Computed properties of Sc2SnSe4 (C2/m)

This crystal was derived from Y2SnTe4 (C2/m) by replacing Te by Se, then replacing Y by Sc.

The geometry is from r2SCAN (our DFT code, 500 eV cutoff) under symmetry constraints. Single-point runs followed with the hybrid HSE06 (VASP) and the hybrid HISS+SOC (our DFT code). Values from PBEsol (our DFT code) follow a separate relaxation.

Computing times, on virtual CPUs of a shared AMD EPYC server
Method | k-points | One run
r2SCAN (our DFT code) | 7×4×7 | 85 s on 1 CPU
PBEsol (our DFT code) | 7×4×7 | 56 s on 1 CPU
HSE06 (VASP) | 4×2×4 | not given
HISS+SOC (our DFT code) | 4×2×4 | 5.7 min on 4 CPUs
One run is the wall time to compute the 7-atom cell from scratch, at fixed geometry with those k-points, plus any analysis of its bands, orbitals and charges, which differs between methods.

HISS is a doubly range-separated hybrid on PBE, with exact exchange only at middle range.

Property | Method and value
Band gap (eV) | r2SCAN gives 0.37, HSE06 gives 0.71, PBEsol gives 0.04, HISS+SOC gives 0.85
Formation energy (eV/atom) | r2SCAN gives −1.492, PBEsol gives −1.315
Volume per atom (Å³) | r2SCAN gives 26.55, PBEsol gives 25.66
Bulk modulus (GPa) | PBEsol gives 48
Harmonic-mean electron mass (m_e) | r2SCAN gives 0.386
Harmonic-mean hole mass (m_e) | r2SCAN gives 0.51
Shear modulus (GPa) | PBEsol gives 24
Debye temperature from elasticity (K) | PBEsol gives 250
Highest TO phonon at Γ (cm⁻¹) | r2SCAN gives 273, PBEsol gives 272

In r2SCAN the gap is indirect; the conduction edge is mainly Sc d. BLYP in the program VASP disagrees on the volume per atom, giving 28.64 Å³.

At 0 K, r2SCAN finds no imaginary vibration at the zone centre.

data_Sc2SnSe4
_symmetry_space_group_name_H-M 'C2/m'
_symmetry_Int_Tables_number 12
_cell_length_a 15.366
_cell_length_b 3.937
_cell_length_c 6.744
_cell_angle_alpha 90
_cell_angle_beta 114.33
_cell_angle_gamma 90
loop_
_atom_site_label
_atom_site_fract_x
_atom_site_fract_y
_atom_site_fract_z
Sc1 0.2624 0 0.2755
Sn1 0 0 0
Se1 0.1368 0 0.4679
Se2 0.3535 0 0.0078